Relaxed structures: NbNi2Si2

Films of NbNi2Si2 with (100) faces were cut to different thicknesses. Each has the bulk's composition, and bare surfaces. Indices refer to the conventional cell of the ordered crystal (I4/mmm). The in-plane lattice was held at the bulk's, and all atoms relaxed.

The (100) surface of NbNi2Si2 (I4/mmm), 3.6 Å film, relaxed in r2SCAN:
10
Lattice="9.9167 0 0 0 3.5875 0 0 0 14.7877" pbc="T T F"
Si 1.279 1.794 6.306
Si 8.638 1.794 6.306
Ni 2.547 0 6.54
Ni 7.369 0 6.54
Nb 4.958 1.794 7.171
Nb 0 0 7.617
Ni 2.411 1.794 8.248
Ni 7.506 1.794 8.248
Si 3.68 0 8.481
Si 6.237 0 8.481

The (100) surface of NbNi2Si2 (I4/mmm), 3.6 Å film, relaxed in PBEsol:
10
Lattice="9.9069 0 0 0 3.5753 0 0 0 14.7877" pbc="T T F"
Si 1.281 1.788 6.294
Si 8.626 1.788 6.294
Ni 2.568 0 6.536
Ni 7.339 0 6.536
Nb 4.953 1.788 7.18
Nb 0 0 7.608
Ni 2.385 1.788 8.251
Ni 7.522 1.788 8.251
Si 3.672 0 8.494
Si 6.235 0 8.494

The (100) surface of NbNi2Si2 (I4/mmm), 5.4 Å film, relaxed in r2SCAN:
15
Lattice="9.9167 0 0 0 3.5875 0 0 0 16.5754" pbc="T T F"
Si 1.156 1.794 6.319
Si 8.761 1.794 6.319
Ni 2.397 0 6.521
Ni 7.52 0 6.521
Nb 4.958 1.794 6.955
Nb 0 0 8.288
Si 3.694 0 8.288
Si 6.223 0 8.288
Ni 2.333 1.794 8.288
Ni 7.584 1.794 8.288
Nb 4.958 1.794 9.62
Ni 2.397 0 10.054
Ni 7.52 0 10.054
Si 1.156 1.794 10.256
Si 8.761 1.794 10.256

The (100) surface of NbNi2Si2 (I4/mmm), 5.4 Å film, relaxed in PBEsol:
15
Lattice="9.9069 0 0 0 3.5753 0 0 0 16.5754" pbc="T T F"
Si 1.157 1.788 6.326
Si 8.75 1.788 6.326
Ni 2.411 0 6.517
Ni 7.496 0 6.517
Nb 4.953 1.788 6.955
Nb 0 0 8.288
Si 3.693 0 8.288
Si 6.214 0 8.288
Ni 2.324 1.788 8.288
Ni 7.583 1.788 8.288
Nb 4.953 1.788 9.62
Ni 2.411 0 10.059
Ni 7.496 0 10.059
Si 1.157 1.788 10.25
Si 8.75 1.788 10.25

The (100) surface of NbNi2Si2 (I4/mmm), 7.2 Å film, relaxed in r2SCAN:
20
Lattice="9.9167 0 0 0 3.5875 0 0 0 18.3631" pbc="T T F"
Si 1.174 1.794 6.291
Si 8.743 1.794 6.291
Ni 2.443 0 6.519
Ni 7.474 0 6.519
Nb 4.958 1.794 6.873
Ni 2.421 1.794 8.237
Ni 7.495 1.794 8.237
Nb 0 0 8.304
Si 3.796 0 8.314
Si 6.12 0 8.314
Si 1.162 1.794 10.049
Si 8.755 1.794 10.049
Ni 2.537 0 10.126
Ni 7.38 0 10.126
Nb 4.958 1.794 10.059
Nb 0 0 11.49
Ni 2.515 1.794 11.844
Ni 7.401 1.794 11.844
Si 3.785 0 12.072
Si 6.132 0 12.072

The (100) surface of NbNi2Si2 (I4/mmm), 7.2 Å film, relaxed in PBEsol:
20
Lattice="9.9069 0 0 0 3.5753 0 0 0 18.3631" pbc="T T F"
Si 1.174 1.788 6.303
Si 8.733 1.788 6.303
Ni 2.462 0 6.515
Ni 7.445 0 6.515
Nb 4.953 1.788 6.879
Ni 2.422 1.788 8.236
Ni 7.485 1.788 8.236
Nb 0 0 8.295
Si 3.795 0 8.326
Si 6.112 0 8.326
Si 1.158 1.788 10.038
Si 8.749 1.788 10.038
Ni 2.531 0 10.127
Ni 7.375 0 10.127
Nb 4.953 1.788 10.068
Nb 0 0 11.484
Ni 2.492 1.788 11.848
Ni 7.415 1.788 11.848
Si 3.779 0 12.06
Si 6.127 0 12.06
